Relaxed structures: Ba8Mg

One point defect at a time was put into Ba8Mg: Ba vacancy (next to 12 Ba and 2 Mg); Ba vacancy (next to 13 Ba and 1 Mg). The perfect cell has 27 atoms. Its lattice was held, and the atoms relaxed.

A neutral Ba vacancy (next to 12 Ba and 2 Mg) in Ba8Mg (I4/mmm), 27-atom cell, relaxed in r2SCAN (VASP):
{"group": "Fmm2", "cell": {"a": 15.016, "b": 20.572, "c": 20.572}, "sites": [["Ba", "4a", 0, 0, 0.6791], ["Ba", "8c", 0, 0.145, 0.8317], ["Ba", "8c", 0, 0.1725, 0.1736], ["Ba", "8c", 0, 0.1754, 0.5024], ["Ba", "8d", 0.1516, 0, 0.48], ["Ba", "8d", 0.1649, 0, 0.1819], ["Ba", "16e", 0.1608, 0.1535, 0.0019], ["Ba", "16e", 0.166, 0.1527, 0.3353], ["Ba", "16e", 0.1682, 0.167, 0.6655], ["Mg", "4a", 0, 0, 0.3277], ["Mg", "8d", 0.1791, 0, 0.8295]]}

A neutral Ba vacancy (next to 12 Ba and 2 Mg) in Ba8Mg (I4/mmm), 27-atom cell, relaxed in PBEsol (VASP):
{"group": "Fmm2", "cell": {"a": 14.248, "b": 20.073, "c": 20.073}, "sites": [["Ba", "4a", 0, 0, 0.6789], ["Ba", "8c", 0, 0.1485, 0.8305], ["Ba", "8c", 0, 0.1741, 0.1734], ["Ba", "8c", 0, 0.1746, 0.5031], ["Ba", "8d", 0.1524, 0, 0.4819], ["Ba", "8d", 0.1625, 0, 0.1792], ["Ba", "16e", 0.1599, 0.1542, 0.0023], ["Ba", "16e", 0.166, 0.1536, 0.3356], ["Ba", "16e", 0.1694, 0.1665, 0.6655], ["Mg", "4a", 0, 0, 0.3283], ["Mg", "8d", 0.1779, 0, 0.8293]]}

A neutral Ba vacancy (next to 13 Ba and 1 Mg) in Ba8Mg (I4/mmm), 27-atom cell, relaxed in r2SCAN (VASP):
{"group": "Imm2", "cell": {"a": 14.547, "b": 15.016, "c": 14.547}, "sites": [["Ba", "2b", 0, 0.5, 0.6804], ["Ba", "4c", 0.1394, 0, 0.8546], ["Ba", "4c", 0.1555, 0, 0.1494], ["Ba", "4c", 0.1656, 0, 0.4965], ["Ba", "4d", 0, 0.1588, 0.3304], ["Ba", "4d", 0, 0.1663, 0.6598], ["Ba", "8e", 0.1488, 0.3405, 0.1553], ["Ba", "8e", 0.1497, 0.3277, 0.853], ["Ba", "8e", 0.156, 0.3417, 0.4912], ["Mg", "2b", 0, 0.5, 0.9834], ["Mg", "4d", 0, 0.1688, 0.0102]]}

A neutral Ba vacancy (next to 13 Ba and 1 Mg) in Ba8Mg (I4/mmm), 27-atom cell, relaxed in PBEsol (VASP):
{"group": "Imm2", "cell": {"a": 14.194, "b": 14.248, "c": 14.194}, "sites": [["Ba", "2b", 0, 0.5, 0.6798], ["Ba", "4c", 0.1403, 0, 0.851], ["Ba", "4c", 0.1576, 0, 0.1503], ["Ba", "4c", 0.1654, 0, 0.4985], ["Ba", "4d", 0, 0.1571, 0.3313], ["Ba", "4d", 0, 0.169, 0.6596], ["Ba", "8e", 0.1507, 0.3392, 0.1574], ["Ba", "8e", 0.1514, 0.3275, 0.8527], ["Ba", "8e", 0.1545, 0.3433, 0.4891], ["Mg", "2b", 0, 0.5, 0.9857], ["Mg", "4d", 0, 0.1683, 0.0103]]}
